Relaxed structures: Ba2IrO4

One point defect at a time was put into Ba2IrO4: O vacancy (next to 1 Ir); Ir vacancy. The perfect cell has 35 atoms. Its lattice was held, and the atoms relaxed.

A neutral O vacancy (next to 1 Ir) in Ba2IrO4 (I4/mmm), 35-atom cell, relaxed in r2SCAN (VASP):
{"group": "I4", "cell": {"a": 8.995, "c": 13.352}, "sites": [["Ba", "2a", 0, 0, 0.5618], ["Ba", "2a", 0, 0, 0.8402], ["Ba", "8c", 0.1023, 0.3025, 0.0554], ["Ba", "8c", 0.1089, 0.3161, 0.3442], ["Ir", "2a", 0, 0, 0.1851], ["Ir", "8c", 0.1047, 0.3021, 0.6987], ["O", "2a", 0, 0, 0.0336], ["O", "4b", 0, 0.5, 0.197], ["O", "8c", 0.0968, 0.803, 0.2166], ["O", "8c", 0.097, 0.8034, 0.6947], ["O", "8c", 0.1009, 0.2999, 0.8558], ["O", "8c", 0.1044, 0.3013, 0.5418]]}

A neutral O vacancy (next to 1 Ir) in Ba2IrO4 (I4/mmm), 35-atom cell, relaxed in PBEsol (VASP):
{"group": "I4", "cell": {"a": 8.928, "c": 13.186}, "sites": [["Ba", "2a", 0, 0, 0.5575], ["Ba", "2a", 0, 0, 0.8388], ["Ba", "8c", 0.101, 0.3012, 0.0556], ["Ba", "8c", 0.1094, 0.3164, 0.3452], ["Ir", "2a", 0, 0, 0.1864], ["Ir", "8c", 0.1048, 0.3018, 0.6988], ["O", "2a", 0, 0, 0.032], ["O", "4b", 0, 0.5, 0.2037], ["O", "8c", 0.0962, 0.8045, 0.6888], ["O", "8c", 0.0975, 0.8031, 0.2189], ["O", "8c", 0.1006, 0.2964, 0.8567], ["O", "8c", 0.1045, 0.3048, 0.5414]]}

A neutral Ir vacancy in Ba2IrO4 (I4/mmm), 35-atom cell, relaxed in r2SCAN (VASP):
{"group": "I4/m", "cell": {"a": 8.995, "c": 13.352}, "sites": [["Ba", "4e", 0, 0, 0.3602], ["Ba", "16i", 0.0926, 0.2813, 0.1436], ["Ir", "8h", 0.0934, 0.3005, 0.5], ["O", "4c", 0, 0.5, 0], ["O", "4e", 0, 0, 0.1822], ["O", "8h", 0.1053, 0.7821, 0], ["O", "8h", 0.1094, 0.8025, 0.5], ["O", "16i", 0.0946, 0.3021, 0.3487]]}

A neutral Ir vacancy in Ba2IrO4 (I4/mmm), 35-atom cell, relaxed in PBEsol (VASP):
{"group": "I4/m", "cell": {"a": 8.928, "c": 13.186}, "sites": [["Ba", "4e", 0, 0, 0.3606], ["Ba", "16i", 0.0926, 0.281, 0.1439], ["Ir", "8h", 0.0934, 0.3008, 0.5], ["O", "4c", 0, 0.5, 0], ["O", "4e", 0, 0, 0.182], ["O", "8h", 0.1045, 0.7835, 0], ["O", "8h", 0.1096, 0.8023, 0.5], ["O", "16i", 0.0953, 0.3021, 0.3475]]}
